Relaxed structures: KScO2

In KScO2, every Sc atom was replaced by In, La or Lu. Each began in the structure of KScO2, and the atoms and the lattice relaxed within its symmetry.

KScO2 (R3m), relaxed in r2SCAN (VASP):
{"group": "R3m", "cell": {"a": 3.21, "c": 18.567}, "sites": [["K", "3a", 0, 0, 0.9997], ["O", "3a", 0, 0, 0.2226], ["O", "3a", 0, 0, 0.4375], ["Sc", "3a", 0, 0, 0.8305]]}

KScO2 (R3m), relaxed in PBEsol (VASP):
{"group": "R3m", "cell": {"a": 3.193, "c": 18.433}, "sites": [["K", "3a", 0, 0, 0.9999], ["O", "3a", 0, 0, 0.2226], ["O", "3a", 0, 0, 0.4373], ["Sc", "3a", 0, 0, 0.8305]]}

KInO2 (R3m), relaxed in r2SCAN (VASP):
{"group": "R3m", "cell": {"a": 3.296, "c": 18.678}, "sites": [["In", "3a", 0, 0, 0.8302], ["K", "3a", 0, 0, 0], ["O", "3a", 0, 0, 0.2252], ["O", "3a", 0, 0, 0.4349]]}

KInO2 (R3m), relaxed in PBEsol (VASP):
{"group": "R3m", "cell": {"a": 3.293, "c": 18.573}, "sites": [["In", "3a", 0, 0, 0.1698], ["K", "3a", 0, 0, 0.9998], ["O", "3a", 0, 0, 0.5657], ["O", "3a", 0, 0, 0.7744]]}

KLaO2 (R3m), relaxed in PBEsol (VASP):
{"group": "R3m", "cell": {"a": 3.663, "c": 19.084}, "sites": [["K", "3a", 0, 0, 0.0017], ["La", "3a", 0, 0, 0.8305], ["O", "3a", 0, 0, 0.2256], ["O", "3a", 0, 0, 0.4325]]}

KLuO2 (R3m), relaxed in PBEsol (VASP):
{"group": "R3m", "cell": {"a": 3.348, "c": 18.758}, "sites": [["K", "3a", 0, 0, 0.9995], ["Lu", "3a", 0, 0, 0.1696], ["O", "3a", 0, 0, 0.565], ["O", "3a", 0, 0, 0.7756]]}

KInO2 (R3m), held on the lattice of KScO2, relaxed in r2SCAN (VASP):
{"group": "R3m", "cell": {"a": 3.21, "c": 18.566}, "sites": [["In", "3a", 0, 0, 0.8303], ["K", "3a", 0, 0, 0.9994], ["O", "3a", 0, 0, 0.2269], ["O", "3a", 0, 0, 0.4337]]}

KInO2 (R3m), held on the lattice of KScO2, relaxed in PBEsol (VASP):
{"group": "R3m", "cell": {"a": 3.193, "c": 18.433}, "sites": [["In", "3a", 0, 0, 0.1697], ["K", "3a", 0, 0, 0.0006], ["O", "3a", 0, 0, 0.5672], ["O", "3a", 0, 0, 0.7723]]}
